Relaxed structures: Pt3TeSe3S2

Biaxial strain was applied to Pt3TeSe3S2 in the (010) plane. Positive strain is tensile. Indices refer to the conventional cell of the ordered crystal (Cm). The atoms and the rest of the lattice relaxed, so that the only stress is the imposed one.

Pt3TeSe3S2 (Cm), relaxed in PBEsol (GPAW):
{"group": "Cm", "cell": {"a": 11.97, "b": 3.734, "c": 8.263, "beta": 96.07}, "sites": [["Pt", "2a", 0.1665, 0.5, 0.3436], ["Pt", "2a", 0.3393, 0, 0.662], ["Pt", "2a", 0.4908, 0.5, 0.9989], ["S", "2a", 0.209, 0.5, 0.6336], ["S", "2a", 0.3626, 0, 0.9532], ["Se", "2a", 0.1309, 0.5, 0.0398], ["Se", "2a", 0.3103, 0, 0.356], ["Se", "2a", 0.4795, 0.5, 0.6916], ["Te", "2a", 0.0111, 0, 0.3214]]}

Pt3TeSe3S2 (Cm), -1.5% biaxial strain in the (010) plane, relaxed in PBEsol (GPAW):
{"group": "Cm", "cell": {"a": 11.792, "b": 3.763, "c": 8.139, "beta": 96.07}, "sites": [["Pt", "2a", 0.1668, 0.5, 0.3431], ["Pt", "2a", 0.3388, 0, 0.6627], ["Pt", "2a", 0.491, 0.5, 0.9989], ["S", "2a", 0.2075, 0.5, 0.6366], ["S", "2a", 0.3615, 0, 0.9572], ["Se", "2a", 0.1324, 0.5, 0.0358], ["Se", "2a", 0.311, 0, 0.353], ["Se", "2a", 0.48, 0.5, 0.6896], ["Te", "2a", 0.011, 0, 0.3232]]}

Pt3TeSe3S2 (Cm), -3% biaxial strain in the (010) plane, relaxed in PBEsol (GPAW):
{"group": "Cm", "cell": {"a": 11.612, "b": 3.794, "c": 8.015, "beta": 96.07}, "sites": [["Pt", "2a", 0.1671, 0.5, 0.3427], ["Pt", "2a", 0.3381, 0, 0.6636], ["Pt", "2a", 0.4913, 0.5, 0.9986], ["S", "2a", 0.2057, 0.5, 0.6397], ["S", "2a", 0.3606, 0, 0.9613], ["Se", "2a", 0.1341, 0.5, 0.0316], ["Se", "2a", 0.3115, 0, 0.3503], ["Se", "2a", 0.4804, 0.5, 0.6874], ["Te", "2a", 0.0111, 0, 0.3247]]}

Pt3TeSe3S2 (Cm), -4.5% biaxial strain in the (010) plane, relaxed in PBEsol (GPAW):
{"group": "Cm", "cell": {"a": 11.433, "b": 3.827, "c": 7.891, "beta": 96.07}, "sites": [["Pt", "2a", 0.1677, 0.5, 0.3421], ["Pt", "2a", 0.3371, 0, 0.6646], ["Pt", "2a", 0.4917, 0.5, 0.9982], ["S", "2a", 0.2038, 0.5, 0.6429], ["S", "2a", 0.3596, 0, 0.9658], ["Se", "2a", 0.1359, 0.5, 0.0271], ["Se", "2a", 0.3122, 0, 0.3478], ["Se", "2a", 0.4805, 0.5, 0.6853], ["Te", "2a", 0.0116, 0, 0.3262]]}

Pt3TeSe3S2 (Cm), -4.5% biaxial strain in the (010) plane, other dimensions held, relaxed in PBEsol (GPAW):
{"group": "Cm", "cell": {"a": 11.433, "b": 3.734, "c": 7.891, "beta": 96.07}, "sites": [["Pt", "2a", 0.1673, 0.5, 0.3422], ["Pt", "2a", 0.3372, 0, 0.6646], ["Pt", "2a", 0.4917, 0.5, 0.9982], ["S", "2a", 0.2019, 0.5, 0.6433], ["S", "2a", 0.3578, 0, 0.9659], ["Se", "2a", 0.1381, 0.5, 0.0271], ["Se", "2a", 0.3136, 0, 0.3476], ["Se", "2a", 0.4829, 0.5, 0.6851], ["Te", "2a", 0.0094, 0, 0.326]]}
